Relaxed structures: CoNi7

In CoNi7, one Ni atom in 28 (next to 12 Ni) was replaced by Cu, Pd or Pt. All runs used one cell of 32 atoms, in which the atoms and the lattice relaxed.

Cu substituting for Ni (next to 12 Ni) in CoNi7 (Fm-3m), 1 in 28, spin-polarized, relaxed in r2SCAN (our DFT code):
{"group": "Pm-3m", "cell": {"a": 6.975}, "sites": [["Co", "1a", 0, 0, 0], ["Co", "3c", 0, 0.5, 0.5], ["Cu", "1b", 0.5, 0.5, 0.5], ["Ni", "3d", 0, 0, 0.5], ["Ni", "12i", 0, 0.2498, 0.2498], ["Ni", "12j", 0.2484, 0.2484, 0.5]]}

Cu substituting for Ni (next to 12 Ni) in CoNi7 (Fm-3m), 1 in 28, spin-polarized, relaxed in PBEsol (Quantum ESPRESSO):
{"group": "Pm-3m", "cell": {"a": 6.931}, "sites": [["Co", "1a", 0, 0, 0], ["Co", "3c", 0, 0.5, 0.5], ["Cu", "1b", 0.5, 0.5, 0.5], ["Ni", "3d", 0, 0, 0.5], ["Ni", "12i", 0, 0.2498, 0.2498], ["Ni", "12j", 0.2486, 0.2486, 0.5]]}

Cu substituting for Ni (next to 12 Ni) in CoNi7 (Fm-3m), 1 in 28, spin-polarized, relaxed in LDA (our DFT code):
{"group": "Pm-3m", "cell": {"a": 6.856}, "sites": [["Co", "1a", 0, 0, 0], ["Co", "3c", 0, 0.5, 0.5], ["Cu", "1b", 0.5, 0.5, 0.5], ["Ni", "3d", 0, 0, 0.5], ["Ni", "12i", 0, 0.2498, 0.2498], ["Ni", "12j", 0.2486, 0.2486, 0.5]]}

Cu substituting for Ni (next to 12 Ni) in CoNi7 (Fm-3m), 1 in 28, spin-polarized, relaxed in r2SCAN+rVV10 (our DFT code):
{"group": "Pm-3m", "cell": {"a": 6.95}, "sites": [["Co", "1a", 0, 0, 0], ["Co", "3c", 0, 0.5, 0.5], ["Cu", "1b", 0.5, 0.5, 0.5], ["Ni", "3d", 0, 0, 0.5], ["Ni", "12i", 0, 0.2499, 0.2499], ["Ni", "12j", 0.2485, 0.2485, 0.5]]}

Pd substituting for Ni (next to 12 Ni) in CoNi7 (Fm-3m), 1 in 28, spin-polarized, relaxed in r2SCAN (our DFT code):
{"group": "Pm-3m", "cell": {"a": 7.003}, "sites": [["Co", "1a", 0, 0, 0], ["Co", "3c", 0, 0.5, 0.5], ["Ni", "3d", 0, 0, 0.5], ["Ni", "12i", 0, 0.2491, 0.2491], ["Ni", "12j", 0.2453, 0.2453, 0.5], ["Pd", "1b", 0.5, 0.5, 0.5]]}

Pd substituting for Ni (next to 12 Ni) in CoNi7 (Fm-3m), 1 in 28, spin-polarized, relaxed in PBEsol (Quantum ESPRESSO):
{"group": "Pm-3m", "cell": {"a": 6.96}, "sites": [["Co", "1a", 0, 0, 0], ["Co", "3c", 0, 0.5, 0.5], ["Ni", "3d", 0, 0, 0.5], ["Ni", "12i", 0, 0.2491, 0.2491], ["Ni", "12j", 0.2452, 0.2452, 0.5], ["Pd", "1b", 0.5, 0.5, 0.5]]}

Pd substituting for Ni (next to 12 Ni) in CoNi7 (Fm-3m), 1 in 28, spin-polarized, relaxed in LDA (our DFT code):
{"group": "Pm-3m", "cell": {"a": 6.884}, "sites": [["Co", "1a", 0, 0, 0], ["Co", "3c", 0, 0.5, 0.5], ["Ni", "3d", 0, 0, 0.5], ["Ni", "12i", 0, 0.2491, 0.2491], ["Ni", "12j", 0.2452, 0.2452, 0.5], ["Pd", "1b", 0.5, 0.5, 0.5]]}

Pd substituting for Ni (next to 12 Ni) in CoNi7 (Fm-3m), 1 in 28, spin-polarized, relaxed in r2SCAN+rVV10 (our DFT code):
{"group": "Pm-3m", "cell": {"a": 6.979}, "sites": [["Co", "1a", 0, 0, 0], ["Co", "3c", 0, 0.5, 0.5], ["Ni", "3d", 0, 0, 0.5], ["Ni", "12i", 0, 0.2491, 0.2491], ["Ni", "12j", 0.2453, 0.2453, 0.5], ["Pd", "1b", 0.5, 0.5, 0.5]]}

Pt substituting for Ni (next to 12 Ni) in CoNi7 (Fm-3m), 1 in 28, spin-polarized, relaxed in r2SCAN (our DFT code):
{"group": "Pm-3m", "cell": {"a": 7.008}, "sites": [["Co", "1a", 0, 0, 0], ["Co", "3c", 0, 0.5, 0.5], ["Ni", "3d", 0, 0, 0.5], ["Ni", "12i", 0, 0.2489, 0.2489], ["Ni", "12j", 0.2454, 0.2454, 0.5], ["Pt", "1b", 0.5, 0.5, 0.5]]}

Pt substituting for Ni (next to 12 Ni) in CoNi7 (Fm-3m), 1 in 28, spin-polarized, relaxed in PBEsol (Quantum ESPRESSO):
{"group": "Pm-3m", "cell": {"a": 6.964}, "sites": [["Co", "1a", 0, 0, 0], ["Co", "3c", 0, 0.5, 0.5], ["Ni", "3d", 0, 0, 0.5], ["Ni", "12i", 0, 0.249, 0.249], ["Ni", "12j", 0.2454, 0.2454, 0.5], ["Pt", "1b", 0.5, 0.5, 0.5]]}

Pt substituting for Ni (next to 12 Ni) in CoNi7 (Fm-3m), 1 in 28, spin-polarized, relaxed in LDA (our DFT code):
{"group": "Pm-3m", "cell": {"a": 6.89}, "sites": [["Co", "1a", 0, 0, 0], ["Co", "3c", 0, 0.5, 0.5], ["Ni", "3d", 0, 0, 0.5], ["Ni", "12i", 0, 0.249, 0.249], ["Ni", "12j", 0.2451, 0.2451, 0.5], ["Pt", "1b", 0.5, 0.5, 0.5]]}

Pt substituting for Ni (next to 12 Ni) in CoNi7 (Fm-3m), 1 in 28, spin-polarized, relaxed in r2SCAN+rVV10 (our DFT code):
{"group": "Pm-3m", "cell": {"a": 6.983}, "sites": [["Co", "1a", 0, 0, 0], ["Co", "3c", 0, 0.5, 0.5], ["Ni", "3d", 0, 0, 0.5], ["Ni", "12i", 0, 0.2489, 0.2489], ["Ni", "12j", 0.2453, 0.2453, 0.5], ["Pt", "1b", 0.5, 0.5, 0.5]]}
